Computed properties of SrSiO3 (Pna21)

The starting structure is a calculated one from the Alexandria database (agm005221550).

Structure relaxed by HSE06 in our DFT code. Relaxed separately: r2SCAN (our DFT code), the machine-learned potential MACE-MPA-0 and r2SCAN+D3(BJ)-ATM (our DFT code).

Computing times, on virtual CPUs of a shared AMD EPYC server
Method | k-points | One run
HSE06 (our DFT code) | 3×2×4 | 89 s on 2 CPUs
HSE06 (VASP) | 3×2×3 | not given
r2SCAN (our DFT code) | 3×2×4 | 65 s on 1 CPU
r2SCAN+D3(BJ)-ATM (our DFT code) | 3×2×4 | 33 s on 1 CPU
HLE17 (VASP) | 3×2×4 | not given
HSE12s (VASP) | 2×1×3 | not given
MACE-MPA-0 | n/a | under 1 s on 1 CPU
One run is the wall time to compute the 20-atom cell from scratch, at fixed geometry with those k-points, plus any analysis of its bands, orbitals and charges, which differs between methods. Semilocal runs correct the energies, forces and stresses of HSE06 (VASP) for a coarse k-mesh, and a single run's time leaves them out.

The crystal is orthorhombic, Pna21 (No. 33), with a = 6.466 Å, b = 11.284 Å, c = 4.704 Å. Its sites are O 4a (0.077, 0.5047, 0.393), 4a (0.166, 0.0529, 0.485), 4a (0.209, 0.3325, 0.038); Si 4a (0.141, 0.4682, 0.062); Sr 4a (0.090, 0.1325, 0.999). Sr has 6 O at 2.39 to 2.67 Å; Si has 4 O at 1.60 to 1.66 Å.

At 0 K, PBEsol in our DFT code finds no imaginary vibration at the zone centre.

Property | HSE06 | r2SCAN | MACE-MPA-0 | r2SCAN+D3(BJ)-ATM
Band gap (eV) | 6.04 | 4.97 | n/a | 5.01
Formation energy (eV/atom) | −3.076 | −3.198 | −3.134 | −3.221
Volume per atom (Å³) | 17.16 | 17.11 | 17.60 | 16.95
Bulk modulus (GPa) | n/a | n/a | 65 | n/a
Harmonic-mean electron mass (m_e) | n/a | 0.511 | n/a | 0.511
Shear modulus (GPa) | n/a | n/a | 20 | n/a

In HSE06 the gap is direct; the valence edge is mainly O p; the conduction edge is mainly O s and Sr s. The force field rigid-ion Morse disagrees on the bulk modulus, giving 44 GPa.

A sample of this composition has been made, with a cell that fits P21/c (Machida et al., 1982).